Relaxed structures: Y3Ir2AgIn3

In Y3Ir2AgIn3, one Ir atom in 6 was replaced by Zn or Pd. All runs used one cell of 27 atoms, in which the atoms and the lattice relaxed.

Y3Ir2AgIn3 (P31m), relaxed in r2SCAN (VASP):
{"group": "P31m", "cell": {"a": 7.679, "c": 3.833}, "sites": [["Ag", "1a", 0, 0, 0.9994], ["In", "3c", 0, 0.268, 0.4997], ["Ir", "2b", "1/3", "2/3", 0.501], ["Y", "3c", 0, 0.5877, 0.9998]]}

Y3Ir2AgIn3 (P31m), relaxed in PBEsol (GPAW):
{"group": "P31m", "cell": {"a": 7.601, "c": 3.78}, "sites": [["Ag", "1a", 0, 0, 0.9995], ["In", "3c", 0, 0.2678, 0.4997], ["Ir", "2b", "1/3", "2/3", 0.501], ["Y", "3c", 0, 0.5884, 0.9998]]}

Zn substituting for Ir in Y3Ir2AgIn3 (P31m), 1 in 6, relaxed in r2SCAN (VASP):
{"group": "R3", "cell": {"a": 13.411, "c": 11.388}, "sites": [["Ag", "9b", 0.0009, 0.3339, 0.3334], ["In", "9b", 0.1788, 0.423, 0.501], ["In", "9b", 0.18, 0.4242, 0.8342], ["In", "9b", 0.1808, 0.4256, 0.1648], ["Ir", "3a", 0, 0, 0.168], ["Ir", "3a", 0, 0, 0.8324], ["Ir", "9b", 0.0003, 0.6685, 0.5001], ["Y", "9b", 0.0595, 0.8637, 0.0002], ["Y", "9b", 0.0601, 0.8564, 0.6732], ["Y", "9b", 0.0609, 0.8568, 0.3265], ["Zn", "3a", 0, 0, 0.4992]]}

Zn substituting for Ir in Y3Ir2AgIn3 (P31m), 1 in 6, relaxed in PBEsol (GPAW):
{"group": "R3", "cell": {"a": 13.259, "c": 11.249}, "sites": [["Ag", "9b", 0.0011, 0.334, 0.3334], ["In", "9b", 0.1787, 0.423, 0.5012], ["In", "9b", 0.1795, 0.4239, 0.8342], ["In", "9b", 0.1806, 0.4257, 0.1647], ["Ir", "3a", 0, 0, 0.1678], ["Ir", "3a", 0, 0, 0.8331], ["Ir", "9b", 0.0002, 0.6682, 0.5], ["Y", "9b", 0.0599, 0.8639, 0.0004], ["Y", "9b", 0.0602, 0.857, 0.6727], ["Y", "9b", 0.0613, 0.8569, 0.3269], ["Zn", "3a", 0, 0, 0.4984]]}

Pd substituting for Ir in Y3Ir2AgIn3 (P31m), 1 in 6, relaxed in r2SCAN (VASP):
{"group": "R3", "cell": {"a": 13.362, "c": 11.439}, "sites": [["Ag", "9b", 0, 0.333, 0.6665], ["In", "9b", 0.1789, 0.4239, 0.8337], ["In", "9b", 0.179, 0.4231, 0.5002], ["In", "9b", 0.1792, 0.4238, 0.166], ["Ir", "3a", 0, 0, 0.1668], ["Ir", "3a", 0, 0, 0.8337], ["Ir", "9b", 0.0002, 0.6674, 0.5002], ["Pd", "3a", 0, 0, 0.5], ["Y", "9b", 0.0589, 0.8629, 0.0002], ["Y", "9b", 0.0592, 0.8589, 0.6696], ["Y", "9b", 0.0593, 0.8589, 0.3302]]}

Pd substituting for Ir in Y3Ir2AgIn3 (P31m), 1 in 6, relaxed in PBEsol (GPAW):
{"group": "R3", "cell": {"a": 13.227, "c": 11.274}, "sites": [["Ag", "9b", 0, 0.333, 0.6665], ["In", "9b", 0.1789, 0.4236, 0.8338], ["In", "9b", 0.1789, 0.423, 0.5001], ["In", "9b", 0.1793, 0.4239, 0.1659], ["Ir", "3a", 0, 0, 0.1668], ["Ir", "3a", 0, 0, 0.8338], ["Ir", "9b", 0.0002, 0.6673, 0.5002], ["Pd", "3a", 0, 0, 0.4999], ["Y", "9b", 0.0594, 0.8633, 0.0002], ["Y", "9b", 0.0597, 0.8595, 0.6692], ["Y", "9b", 0.0599, 0.8594, 0.3305]]}
